Crystal record: SnMo3Se3Te5 (P3m1)

This crystal was modelled from WMo3Se3Te5 (P3m1; itself made from MoTe2 by substitution) by replacing W by Sn.

Structure relaxed by rev-vdW-DF2 in the program VASP.

Computing times, on virtual CPUs of a shared Intel Xeon server
Method | k-points | One run
rev-vdW-DF2 (VASP) | 11×11×1 | not given
r2SCAN (GPAW) | 11×11×1 | 4.3 min on 8 CPUs
HSEsol (VASP) | 6×6×1 | not given
One run is the wall time to compute the 12-atom cell from scratch, at fixed geometry with those k-points, plus any analysis of its bands, orbitals and charges, which differs between methods.

A machine-learned potential finds that this structure, once disturbed, distorts and gains at least 33 meV per atom. The density of states is a broadened average over interpolated bands, and can be 20% or more from the value at the Fermi level itself.

The crystal is trigonal (P3m1). Its primitive cell in extended XYZ format, in Å:
12
Lattice="1.7118 -2.965 0 1.7118 2.965 0 0 0 29.0947" pbc="T T T"
Se 0 0 1.231
Se 0 0 20.522
Se 1.712 0.988 27.267
Mo 1.712 0.988 2.845
Mo 1.712 0.988 18.902
Mo 0 0 25.654
Te 1.712 0.988 8.259
Te 0 0 4.722
Te 1.712 0.988 13.49
Te 1.712 0.988 23.778
Te 0 0 17.027
Sn 0 0 10.871

Method | Formation energy (eV/atom) | Volume per atom (Å³) | Density of states within 0.4 eV of E_F (states/eV per atom)
rev-vdW-DF2 | −0.301 | 24.61 | 0.25

It has no band gap in rev-vdW-DF2.